Relaxed structures: In6N2PAs3

In In6N2PAs3, one As atom in 6 (site 2 of 3) was replaced by C or Ge. All runs used one cell of 24 atoms, in which the atoms and the lattice relaxed.

In6N2PAs3 (P1), relaxed in PBEsol (our DFT code):
24
Lattice="0.0088 -7.9441 0.0083 -2.3742 3.9677 6.6183 -8.1118 2.0019 -6.5593" pbc="T T T"
As -5.872 -1.982 -3.374
As -5.876 1.99 -3.378
As -9.236 -3.955 -3.251
As -9.241 0.017 -3.255
In -3.51 -5.952 -2.413
In -3.514 -1.98 -2.417
In -6.947 -3.968 -2.103
In -6.951 0.004 -2.107
N -10.328 -1.972 -0.01
N -10.332 2 -0.014
As -3.452 -1.981 0.132
N -7.099 0.007 0.069
As -3.457 1.991 0.128
N -7.103 3.979 0.064
In -8.176 -1.977 0.588
In -8.18 1.995 0.584
In -0.767 -5.954 0.656
In -0.772 -1.982 0.652
In -5.005 -3.968 0.831
In -5.009 0.004 0.827
P -4.695 0.001 3.331
P -4.699 3.974 3.327
In -2.398 -3.971 4.349
In -2.403 0.001 4.345

In6N2PAs3 (P1), relaxed in SOGGA11 (VASP):
24
Lattice="0.0075 -7.9781 0.0114 -2.3849 3.9818 6.6773 -8.1926 2.0115 -6.635" pbc="T T T"
As -5.902 -5.984 -3.489
As -5.905 -1.995 -3.495
As -9.32 -3.974 -3.284
As -9.324 0.015 -3.289
In -3.556 -5.977 -2.373
In -3.56 -1.988 -2.379
In -6.976 -3.99 -2.16
In -6.98 -0.001 -2.166
N -10.423 -1.977 0.003
N -7.193 0.007 0.018
N -10.427 2.013 -0.003
N -7.197 3.996 0.013
As -3.472 -1.993 0.213
As -3.476 1.996 0.208
In -8.241 -1.985 0.489
In -8.244 2.004 0.483
In -0.718 -5.973 0.674
In -0.722 -1.984 0.668
In -5.127 -3.988 0.83
In -5.131 0.001 0.825
P -4.729 -0.001 3.359
P -4.733 3.988 3.353
In -2.428 -3.991 4.436
In -2.431 -0.002 4.43

In6N2PAs3 (P1), relaxed in HSE06 (our DFT code):
24
Lattice="-0.002 -7.9959 -0.001 -2.3462 3.9982 6.6227 -8.1328 1.9962 -6.5929" pbc="T T T"
As -5.885 -2.001 -3.386
As -5.884 1.997 -3.385
As -9.246 -4.003 -3.265
As -9.245 -0.005 -3.265
In -3.509 -5.997 -2.481
In -3.508 -1.999 -2.481
In -6.949 -4 -2.127
In -6.948 -0.002 -2.127
N -10.338 -2.001 -0.031
N -7.101 -0.001 0.049
N -10.337 1.997 -0.03
N -7.1 3.997 0.05
As -3.472 -2 0.068
As -3.471 1.998 0.069
In -8.184 -2.001 0.574
In -8.183 1.997 0.575
In -0.822 -5.997 0.67
In -0.821 -1.999 0.67
In -4.992 -3.999 0.797
In -4.991 -0.001 0.797
P -4.666 -3.998 3.304
P -4.665 0 3.305
In -2.382 -4 4.356
In -2.381 -0.002 4.356

C substituting for As (site 2 of 3) in In6N2PAs3 (P1), 1 in 6, relaxed in PBEsol (our DFT code):
24
Lattice="-0.0226 -7.758 -0.0031 -2.2811 3.8751 6.6469 -7.8835 1.9144 -6.5972" pbc="T T T"
As -5.637 -1.962 -3.39
As -5.704 1.911 -3.413
As -8.979 -3.904 -3.296
As -8.997 -0.035 -3.336
In -3.356 -5.819 -2.48
In -6.748 -3.881 -2.079
In -3.403 -1.947 -2.13
In -6.766 -0.038 -2.091
N -10.14 -2 -0.003
C -3.421 -1.95 0.038
N -10.075 1.947 0.014
N -6.827 -3.864 0.075
N -6.858 -0.064 0.067
As -3.355 1.922 0.059
In -0.807 -5.807 0.645
In -7.992 -1.994 0.579
In -1.198 -1.936 0.579
In -7.895 1.944 0.598
In -4.643 -3.669 0.73
In -4.659 -0.236 0.725
P -4.551 0.066 3.268
P -4.557 3.783 3.268
In -2.387 -3.865 4.421
In -2.35 -0.009 4.434

C substituting for As (site 2 of 3) in In6N2PAs3 (P1), 1 in 6, relaxed in SOGGA11 (VASP):
24
Lattice="-0.0255 -7.7789 0.0042 -2.3119 3.8785 6.7526 -7.8924 1.923 -6.6726" pbc="T T T"
As -5.681 -1.973 -3.458
As -5.757 1.903 -3.517
As -9.04 -3.915 -3.279
In -3.36 -5.83 -2.593
In -6.755 -3.912 -2.076
In -3.452 -1.95 -2.108
In -6.783 -0.037 -2.083
As -3.332 -5.863 -0.005
N -6.834 -3.889 0.092
C -3.436 -1.949 0.073
N -6.89 -0.059 0.089
N -10.105 1.978 0.106
N -10.155 5.758 0.077
In -8.001 -2.015 0.558
In -1.21 -1.929 0.625
In -7.897 1.956 0.602
In -0.747 -5.811 0.714
In -4.646 -3.701 0.733
In -4.689 -0.219 0.731
As -1.171 -1.959 3.348
P -4.57 0.119 3.299
P -4.586 3.728 3.288
In -2.454 -3.877 4.578
In -2.402 -0.013 4.599

C substituting for As (site 2 of 3) in In6N2PAs3 (P1), 1 in 6, relaxed in r2SCAN (our DFT code):
24
Lattice="-0.0232 -7.8052 -0.0046 -2.2883 3.8999 6.6577 -7.932 1.9242 -6.6146" pbc="T T T"
As -5.667 -1.974 -3.395
As -5.731 1.921 -3.419
As -9.034 -3.93 -3.296
As -9.056 -0.036 -3.339
In -3.381 -5.858 -2.486
In -3.415 -1.961 -2.153
In -6.787 -3.907 -2.1
In -6.808 -0.037 -2.112
N -10.193 -2.006 -0.008
C -3.443 -1.961 0.024
N -10.131 1.952 0.008
N -6.87 -3.887 0.061
N -6.898 -0.064 0.052
As -3.374 1.935 0.057
In -8.035 -2.006 0.575
In -1.209 -1.946 0.588
In -7.941 1.955 0.597
In -0.816 -5.842 0.654
In -4.669 -3.693 0.723
In -4.684 -0.234 0.718
P -4.57 0.052 3.275
P -4.571 3.817 3.276
In -2.393 -3.889 4.428
In -2.358 -0.007 4.442

C substituting for As (site 2 of 3) in In6N2PAs3 (P1), 1 in 6, relaxed in HSE06 (our DFT code):
24
Lattice="-0.0101 -7.8368 -0.0041 -2.2441 3.919 6.6616 -7.8755 1.9457 -6.6585" pbc="T T T"
As -8.945 -3.925 -3.353
As -5.628 -1.974 -3.424
As -8.961 -0.021 -3.389
As -5.703 1.946 -3.447
In -3.327 -5.871 -2.505
In -3.371 -1.967 -2.161
In -6.709 -3.915 -2.11
In -6.722 -0.028 -2.122
N -10.084 -1.995 -0.053
C -3.406 -1.964 0.013
N -6.827 -0.054 0.029
N -10.025 1.97 -0.036
As -3.36 1.952 0.038
N -6.79 3.947 0.042
In -7.946 -2 0.545
In -0.802 -5.868 0.636
In -1.194 -1.954 0.577
In -7.857 1.973 0.566
In -4.608 -3.698 0.703
In -4.623 -0.234 0.697
P -4.505 0.069 3.258
P -4.525 3.844 3.261
In -2.338 -3.903 4.438
In -2.3 -0.01 4.452

Ge substituting for As (site 2 of 3) in In6N2PAs3 (P1), 1 in 6, relaxed in PBEsol (our DFT code):
24
Lattice="0.0092 -7.8038 0.0101 -2.417 3.8962 6.6561 -8.1835 1.969 -6.5711" pbc="T T T"
As -5.89 -5.853 -3.356
As -5.924 -1.939 -3.397
As -9.314 -3.889 -3.245
As -9.3 0.02 -3.247
In -3.522 -5.852 -2.405
In -3.568 -1.936 -2.435
In -7.026 -3.894 -2.092
In -7.03 0.003 -2.075
N -10.429 -1.935 0.024
N -10.44 1.954 0.011
Ge -3.426 -1.937 0.105
N -7.188 0.009 0.102
As -3.487 1.957 0.148
N -7.201 3.911 0.077
In -8.286 -1.941 0.627
In -8.293 1.96 0.603
In -0.773 -5.853 0.67
In -0.808 -1.956 0.65
In -5.102 -3.833 0.836
In -5.105 -0.05 0.848
P -4.722 -3.907 3.345
P -4.74 0.009 3.353
In -2.435 -3.897 4.393
In -2.452 -0.009 4.384

Ge substituting for As (site 2 of 3) in In6N2PAs3 (P1), 1 in 6, relaxed in SOGGA11 (VASP):
24
Lattice="0.0278 -7.8283 0.0668 -2.4645 3.8657 6.6417 -8.2896 2.0423 -6.589" pbc="T T T"
As -5.92 -1.948 -3.478
As -5.918 -5.872 -3.418
As -9.404 0.028 -3.292
As -9.409 -3.894 -3.243
In -3.57 -5.83 -2.284
In -7.062 -3.894 -2.124
In -3.678 -1.899 -2.141
In -7.077 -0.004 -2.138
N -10.541 -1.9 0.007
N -7.3 0.041 0.041
N -10.566 1.987 -0.034
N -7.328 3.949 -0.01
As -3.51 2.011 0.259
In -8.375 -1.912 0.52
Ge -3.446 -1.916 0.477
In -8.399 1.995 0.467
In -0.705 -1.947 0.617
In -0.7 -5.859 0.683
In -5.266 -3.858 0.918
In -5.266 0.044 0.886
P -4.872 0.057 3.426
P -4.877 3.843 3.384
In -2.491 -3.961 4.391
In -2.516 -0.073 4.353

Ge substituting for As (site 2 of 3) in In6N2PAs3 (P1), 1 in 6, relaxed in r2SCAN (our DFT code):
24
Lattice="0.0032 -7.9 -0.0021 -2.3822 3.9528 6.6532 -8.2159 1.9767 -6.6105" pbc="T T T"
As -5.909 -5.926 -3.386
As -5.933 -1.969 -3.418
As -9.339 -3.946 -3.271
As -9.321 0.006 -3.264
In -3.529 -5.928 -2.461
In -3.56 -1.977 -2.489
In -7.032 -3.944 -2.143
In -7.028 -0.002 -2.123
N -10.44 -1.962 -0.013
N -10.448 1.968 -0.02
N -7.205 3.952 0.047
Ge -3.448 -1.967 0.057
N -7.193 0.005 0.062
As -3.497 1.978 0.108
In -8.292 -1.97 0.594
In -8.297 1.976 0.578
In -0.795 -5.925 0.679
In -0.84 -1.979 0.666
In -5.1 -3.892 0.793
In -5.096 -0.05 0.805
P -4.702 -3.951 3.312
P -4.707 0.004 3.319
In -2.409 -3.939 4.385
In -2.416 -0.005 4.383

Ge substituting for As (site 2 of 3) in In6N2PAs3 (P1), 1 in 6, relaxed in HSE06 (our DFT code):
24
Lattice="0.0015 -7.9035 0.0001 -2.3628 3.9521 6.6243 -8.2373 1.9775 -6.6143" pbc="T T T"
As -5.922 -5.927 -3.384
As -5.947 -1.973 -3.412
As -9.342 -3.953 -3.282
As -9.323 0 -3.276
In -3.542 -5.926 -2.472
In -3.565 -1.975 -2.518
In -7.036 -3.95 -2.151
In -7.029 -0.001 -2.139
N -10.447 1.963 -0.052
N -10.442 -1.96 -0.044
Ge -3.445 -1.978 0.032
N -7.201 0.004 0.042
N -7.217 3.953 0.033
As -3.505 1.982 0.093
In -8.304 -1.968 0.572
In -8.306 1.973 0.558
In -0.803 -5.925 0.677
In -0.839 -1.978 0.663
In -5.13 -3.896 0.789
In -5.119 -0.048 0.791
P -4.682 -3.945 3.292
P -4.685 -0.002 3.291
In -2.382 -3.947 4.361
In -2.387 -0.012 4.357
